Trigonal MgCu2ZnGa2 from first principles

MgCu2ZnGa2 was derived from MgIr2ZnGa2 (P-3m1) by replacing Ir by Cu.

We optimised the atoms and lattice with plane-wave r2SCAN, keeping the symmetry. For comparison we relaxed it with the hybrid HSE06.

Computing times, on virtual CPUs of a shared AMD EPYC server
Method | k-points | One run
r2SCAN | 10×10×7 | 44 s on 1 CPU
r2SCAN+SOC | 10×10×7 | 79 s on 1 CPU
HSE06 | 8×8×6 | 48 s on 4 CPUs
One run is the wall time to compute the 6-atom cell from scratch, at fixed geometry with those k-points, plus any analysis of its bands, orbitals and charges, which differs between methods.

A machine-learned potential finds that this structure, once disturbed, distorts and gains at least 51 meV per atom. The plasma energy is the unscreened one, from the bands' slopes on the Fermi surface, which was sampled on a fine grid of its own, and not on the k-mesh. It is not the plasmon's energy, which is shifted by transitions between bands. Among metals that have been measured, Drude fits to optical data mostly come within 10% of such values for simple and noble metals. They are up to about 40% lower for transition metals and their compounds, and lower still for strongly correlated ones. The mean over directions is a root mean square. The product ρλ of resistivity and mean free path follows from the Fermi surface alone, which was sampled on a fine grid of its own, and not on the k-mesh. It assumes one mean free path λ for all electrons, and gives neither ρ nor λ by itself. The smaller it is, the less resistivity a thin film's or wire's surfaces add. As a guide to real films it is rough: among metals that have been measured, fits to resistivity against thickness match it for some, and are larger for most, at times tenfold. The mean over directions is a harmonic one. HSE06 tends to make a metal's bands too wide and its moments too large, so a GGA is often nearer to measurement.

Property | Method and value
Formation energy (eV/atom) | r2SCAN gives −0.060, HSE06 gives −0.082
Volume per atom (Å³) | r2SCAN gives 14.84, HSE06 gives 15.44
Drude plasma energy (mean over directions), in eV | r2SCAN gives 7.96
Resistivity times mean free path, ρλ (mean over directions), in 10⁻¹⁶ Ω m² | r2SCAN gives 9.4

It has no band gap in r2SCAN. It has none in HSE06 either.

At 0 K, HSE06 finds almost no stiffness against one strain.

{"space_group": "P-3m1 (No. 164)", "abc_angstrom": [4.217, 4.217, 5.784], "angles": [90, 90, 120], "sites": [["Mg", "1a", 0, 0, 0], ["Zn", "1b", 0, 0, 0.5], ["Ga", "2d", 0.6667, 0.3333, 0.2537], ["Cu", "2d", 0.3333, 0.6667, 0.2779]]}